Ti4MoAl3 (P4/mmm)

Ti4MoAl3 was built from Ti4MoRu3 (P4/mmm) by replacing Ru by Al.

Method
PBEsol: plane-wave DFT (our DFT code), gave the structure
HSE06: hybrid DFT (our DFT code), at the PBEsol geometry
SevenNet-l3i5: machine-learned potential, relaxed for itself
r2SCAN: meta-GGA DFT (Quantum ESPRESSO), at the PBEsol geometry

Computing times, on virtual CPUs of a shared AMD EPYC server
Method | k-points | One run
PBEsol (our DFT code) | 13×13×3 | 20 s on 1 CPU
r2SCAN (Quantum ESPRESSO) | 13×13×3 | not given
HSE06 (our DFT code) | 11×11×3 | 38 s on 6 CPUs
HSE12s (our DFT code) | 11×11×3 | 45 s on 6 CPUs
SevenNet-l3i5 | n/a | under 1 s on 1 CPU
One run is the wall time to compute the 8-atom cell from scratch, at fixed geometry with those k-points, plus any analysis of its bands, orbitals and charges, which differs between methods.

A machine-learned potential finds that this structure, once disturbed, distorts and gains at least 6 meV per atom. PBEsol: This metal's shear constants change too much with the k-mesh or smearing to give. HSE06 tends to make a metal's bands too wide and its moments too large, so a GGA is often nearer to measurement. The density of states is a broadened average over interpolated bands, and can be 20% or more from the value at the Fermi level itself.

Structure
data_Ti4MoAl3
_symmetry_space_group_name_H-M 'P4/mmm'
_symmetry_Int_Tables_number 123
_cell_length_a 3.249
_cell_length_b 3.249
_cell_length_c 11.895
_cell_angle_alpha 90
_cell_angle_beta 90
_cell_angle_gamma 90
loop_
_atom_site_label
_atom_site_fract_x
_atom_site_fract_y
_atom_site_fract_z
Ti1 0 0 0.119
Ti2 0 0 0.3771
Mo1 0.5 0.5 0
Al1 0.5 0.5 0.5
Al2 0.5 0.5 0.2477

Properties
Property | Method and value
Formation energy (eV/atom) | PBEsol gives −0.329, SevenNet-l3i5 gives −0.361
Volume per atom (Å³) | PBEsol gives 15.69, SevenNet-l3i5 gives 16.07
Bulk modulus (GPa) | SevenNet-l3i5 gives 120
Density of states at E_F (states/eV per atom) | PBEsol gives 0.79, HSE06 gives 0.41, r2SCAN gives 0.67
Highest phonon at Γ (cm⁻¹) | PBEsol gives 324, SevenNet-l3i5 gives 339

It has no band gap in PBEsol, and the states at the Fermi level are mainly Ti d. It has none in HSE06 or HSE12s either.

Stability
At 0 K, SevenNet-l3i5 finds it unstable, with imaginary vibration in a supercell of 32 atoms (down to 85i cm⁻¹).